Relaxed structures: NaLiFe2As2

In NaLiFe2As2, every As atom was replaced by P, Sb or Bi. Each began in the structure of NaLiFe2As2, and the atoms and the lattice relaxed within its symmetry.

NaLiFe2Sb2 (P4mm), held on the lattice of NaLiFe2As2, spin-polarized, relaxed in PBEsol (VASP):
{"group": "P4mm", "cell": {"a": 3.798, "c": 6.674}, "sites": [["Fe", "2c", 0, 0.5, 0.0057], ["Li", "1b", 0.5, 0.5, 0.323], ["Na", "1a", 0, 0, 0.656], ["Sb", "1a", 0, 0, 0.246], ["Sb", "1b", 0.5, 0.5, 0.7634]]}
